Relaxed structures: La3Ni2O6

In La3Ni2O6, one O atom in 18 (4-fold site) was replaced by N, F or S. All runs used one cell of 33 atoms, in which the atoms and the lattice relaxed.

La3Ni2O6 (I4/mmm), relaxed in PBEsol:
{"group": "I4/mmm", "cell": {"a": 3.901, "c": 19.33}, "sites": [["La", "2a", 0, 0, 0], ["La", "4e", 0, 0, 0.1834], ["Ni", "4e", 0, 0, 0.4223], ["O", "4d", 0, 0.5, 0.25], ["O", "8g", 0, 0.5, 0.0841]]}

N substituting for O (4-fold site) in La3Ni2O6 (I4/mmm), 1 in 18, spin-polarized, relaxed in r2SCAN:
{"group": "F222", "cell": {"a": 5.643, "b": 16.924, "c": 19.406}, "sites": [["La", "4d", 0.25, 0.25, 0.75], ["La", "8h", 0.25, 0.25, 0.5647], ["La", "8i", 0.25, 0.0852, 0.25], ["La", "16k", 0.2461, 0.0818, 0.4356], ["N", "4b", 0, 0, 0.5], ["Ni", "8h", 0.25, 0.25, 0.1695], ["Ni", "16k", 0.2496, 0.0834, 0.8212], ["O", "4a", 0, 0, 0], ["O", "8f", 0, 0.1664, 0], ["O", "8f", 0, 0.169, 0.5], ["O", "8g", 0, 0, 0.1687], ["O", "8g", 0, 0, 0.3292], ["O", "16k", 0.0043, 0.1704, 0.1685], ["O", "16k", 0.0075, 0.1691, 0.3328]]}

N substituting for O (4-fold site) in La3Ni2O6 (I4/mmm), 1 in 18, spin-polarized, relaxed in PBEsol (doubtful):
{"group": "F222", "cell": {"a": 5.514, "b": 16.578, "c": 19.494}, "sites": [["La", "4d", 0.25, 0.25, 0.75], ["La", "8h", 0.25, 0.25, 0.5654], ["La", "8i", 0.25, 0.0834, 0.25], ["La", "16k", 0.2473, 0.0827, 0.4348], ["N", "4b", 0, 0, 0.5], ["Ni", "8h", 0.25, 0.25, 0.1698], ["Ni", "16k", 0.2499, 0.0833, 0.8304], ["O", "4a", 0, 0, 0], ["O", "8f", 0, 0.1668, 0], ["O", "8f", 0, 0.1688, 0.5], ["O", "8g", 0, 0, 0.1669], ["O", "8g", 0, 0, 0.3311], ["O", "16k", 0.0003, 0.1668, 0.6667], ["O", "16k", 0.0008, 0.1671, 0.8319]]}

F substituting for O (4-fold site) in La3Ni2O6 (I4/mmm), 1 in 18, spin-polarized, relaxed in r2SCAN:
{"group": "F222", "cell": {"a": 5.595, "b": 16.78, "c": 19.377}, "sites": [["F", "4a", 0, 0, 0], ["La", "4c", 0.25, 0.25, 0.25], ["La", "8h", 0.25, 0.25, 0.0674], ["La", "8i", 0.25, 0.0826, 0.75], ["La", "16k", 0.2379, 0.0873, 0.57], ["Ni", "8h", 0.25, 0.25, 0.6682], ["Ni", "16k", 0.2486, 0.0832, 0.1674], ["O", "4b", 0, 0, 0.5], ["O", "8f", 0, 0.1629, 0], ["O", "8f", 0, 0.1681, 0.5], ["O", "8g", 0, 0, 0.1635], ["O", "8g", 0, 0, 0.334], ["O", "16k", 0.0001, 0.1669, 0.8335], ["O", "16k", 0.0014, 0.1659, 0.664]]}

F substituting for O (4-fold site) in La3Ni2O6 (I4/mmm), 1 in 18, spin-polarized, relaxed in PBEsol (doubtful):
{"group": "F222", "cell": {"a": 5.526, "b": 16.57, "c": 19.264}, "sites": [["F", "4b", 0, 0, 0.5], ["La", "4d", 0.25, 0.25, 0.75], ["La", "8h", 0.25, 0.25, 0.5676], ["La", "8i", 0.25, 0.0827, 0.25], ["La", "16k", 0.2384, 0.0872, 0.0702], ["Ni", "8h", 0.25, 0.25, 0.1704], ["Ni", "16k", 0.2486, 0.0832, 0.6697], ["O", "4a", 0, 0, 0], ["O", "8f", 0, 0.163, 0.5], ["O", "8f", 0, 0.168, 0], ["O", "8g", 0, 0, 0.1657], ["O", "8g", 0, 0, 0.3372], ["O", "16k", 0.0007, 0.1667, 0.3341], ["O", "16k", 0.001, 0.1661, 0.1638]]}

S substituting for O (4-fold site) in La3Ni2O6 (I4/mmm), 1 in 18, spin-polarized, relaxed in r2SCAN:
{"group": "F222", "cell": {"a": 5.704, "b": 17.089, "c": 19.488}, "sites": [["La", "4d", 0.25, 0.25, 0.75], ["La", "8h", 0.25, 0.25, 0.566], ["La", "8i", 0.25, 0.084, 0.25], ["La", "16k", 0.2222, 0.0914, 0.0709], ["Ni", "8h", 0.25, 0.25, 0.1716], ["Ni", "16k", 0.2456, 0.0831, 0.6783], ["O", "4a", 0, 0, 0], ["O", "8f", 0, 0.1681, 0], ["O", "8f", 0, 0.1711, 0.5], ["O", "8g", 0, 0, 0.1665], ["O", "8g", 0, 0, 0.3254], ["O", "16k", 0.0034, 0.1681, 0.8326], ["O", "16k", 0.0054, 0.1676, 0.332], ["S", "4b", 0, 0, 0.5]]}

S substituting for O (4-fold site) in La3Ni2O6 (I4/mmm), 1 in 18, spin-polarized, relaxed in PBEsol (doubtful):
{"group": "F222", "cell": {"a": 5.561, "b": 16.729, "c": 19.601}, "sites": [["La", "4d", 0.25, 0.25, 0.75], ["La", "8h", 0.25, 0.25, 0.5663], ["La", "8i", 0.25, 0.0824, 0.25], ["La", "16k", 0.2229, 0.0918, 0.0716], ["Ni", "8h", 0.25, 0.25, 0.1724], ["Ni", "16k", 0.246, 0.083, 0.6712], ["O", "4a", 0, 0, 0], ["O", "8f", 0, 0.1685, 0], ["O", "8f", 0, 0.1706, 0.5], ["O", "8g", 0, 0, 0.1649], ["O", "8g", 0, 0, 0.327], ["O", "16k", 0.0032, 0.1665, 0.3333], ["O", "16k", 0.004, 0.1674, 0.8325], ["S", "4b", 0, 0, 0.5]]}
